Relaxed structures: K3InCl6

In K3InCl6, a fraction x of the K atoms was replaced by Cs. Every composition used one cell of 10 atoms with 3 of these sites, and the atoms and the lattice relaxed.

K3InCl6 (R-3), relaxed in BLYP (our DFT code):
{"group": "R-3", "cell": {"a": 7.93, "c": 18.78}, "sites": [["Cl", "18f", 0.0361, 0.2827, 0.581], ["In", "3b", 0, 0, 0.5], ["K", "3a", 0, 0, 0], ["K", "6c", 0, 0, 0.2799]]}

K3InCl6 (R-3), relaxed in vdW-DF3-opt1 (Quantum ESPRESSO):
{"group": "R-3", "cell": {"a": 7.666, "c": 17.338}, "sites": [["Cl", "18f", 0.0416, 0.2879, 0.5838], ["In", "3b", 0, 0, 0.5], ["K", "3a", 0, 0, 0], ["K", "6c", 0, 0, 0.2701]]}

CsK2InCl6 (R-3), relaxed in PBEsol (VASP):
{"group": "R-3", "cell": {"a": 7.986, "c": 18.333}, "sites": [["Cl", "18f", 0.0047, 0.2594, 0.5806], ["Cs", "3a", 0, 0, 0], ["In", "3b", 0, 0, 0.5], ["K", "6c", 0, 0, 0.2858]]}

CsK2InCl6 (R-3), relaxed in r2SCAN (our DFT code):
{"group": "R-3", "cell": {"a": 8.065, "c": 18.457}, "sites": [["Cl", "18f", 0.0021, 0.2568, 0.5802], ["Cs", "3a", 0, 0, 0], ["In", "3b", 0, 0, 0.5], ["K", "6c", 0, 0, 0.2853]]}

CsK2InCl6 (R-3), relaxed in BLYP (our DFT code):
{"group": "R-3", "cell": {"a": 8.247, "c": 19.345}, "sites": [["Cl", "18f", 0.001, 0.7444, 0.4209], ["Cs", "3a", 0, 0, 0], ["In", "3b", 0, 0, 0.5], ["K", "6c", 0, 0, 0.2888]]}

CsK2InCl6 (R-3), relaxed in vdW-DF3-opt1 (Quantum ESPRESSO):
{"group": "R-3", "cell": {"a": 7.957, "c": 17.979}, "sites": [["Cl", "18f", 0.0049, 0.2618, 0.5816], ["Cs", "3a", 0, 0, 0], ["In", "3b", 0, 0, 0.5], ["K", "6c", 0, 0, 0.2825]]}

Cs2KInCl6 (R-3), relaxed in PBEsol (VASP):
{"group": "R-3", "cell": {"a": 7.824, "c": 18.241}, "sites": [["Cl", "18f", 0.0353, 0.4635, 0.2459], ["Cs", "6c", 0, 0, 0.2532], ["In", "3b", 0, 0, 0.5], ["K", "3a", 0, 0, 0]]}

Cs2KInCl6 (R-3), relaxed in BLYP (our DFT code):
{"group": "R-3", "cell": {"a": 8.117, "c": 19.302}, "sites": [["Cl", "18f", 0.0366, 0.4663, 0.2441], ["Cs", "6c", 0, 0, 0.2534], ["In", "3b", 0, 0, 0.5], ["K", "3a", 0, 0, 0]]}

Cs2KInCl6 (R-3), relaxed in vdW-DF3-opt1 (Quantum ESPRESSO):
{"group": "R-3", "cell": {"a": 7.747, "c": 18.118}, "sites": [["Cl", "18f", 0.0308, 0.4664, 0.2463], ["Cs", "6c", 0, 0, 0.2504], ["In", "3b", 0, 0, 0.5], ["K", "3a", 0, 0, 0]]}

Cs3InCl6 (R-3), relaxed in PBEsol (VASP):
{"group": "R-3", "cell": {"a": 8.237, "c": 18.405}, "sites": [["Cl", "18f", 0.0504, 0.2723, 0.5791], ["Cs", "3a", 0, 0, 0], ["Cs", "6c", 0, 0, 0.2635], ["In", "3b", 0, 0, 0.5]]}

Cs3InCl6 (R-3), relaxed in r2SCAN (our DFT code):
{"group": "R-3", "cell": {"a": 8.331, "c": 18.533}, "sites": [["Cl", "18f", 0.0539, 0.2716, 0.5787], ["Cs", "3a", 0, 0, 0], ["Cs", "6c", 0, 0, 0.2597], ["In", "3b", 0, 0, 0.5]]}

Cs3InCl6 (R-3), relaxed in BLYP (our DFT code):
{"group": "R-3", "cell": {"a": 8.551, "c": 19.636}, "sites": [["Cl", "18f", 0.0494, 0.27, 0.5768], ["Cs", "3a", 0, 0, 0], ["Cs", "6c", 0, 0, 0.2667], ["In", "3b", 0, 0, 0.5]]}

Cs3InCl6 (R-3), relaxed in vdW-DF3-opt1 (Quantum ESPRESSO):
{"group": "R-3", "cell": {"a": 8.227, "c": 17.771}, "sites": [["Cl", "18f", 0.0503, 0.2736, 0.5813], ["Cs", "3a", 0, 0, 0], ["Cs", "6c", 0, 0, 0.2547], ["In", "3b", 0, 0, 0.5]]}
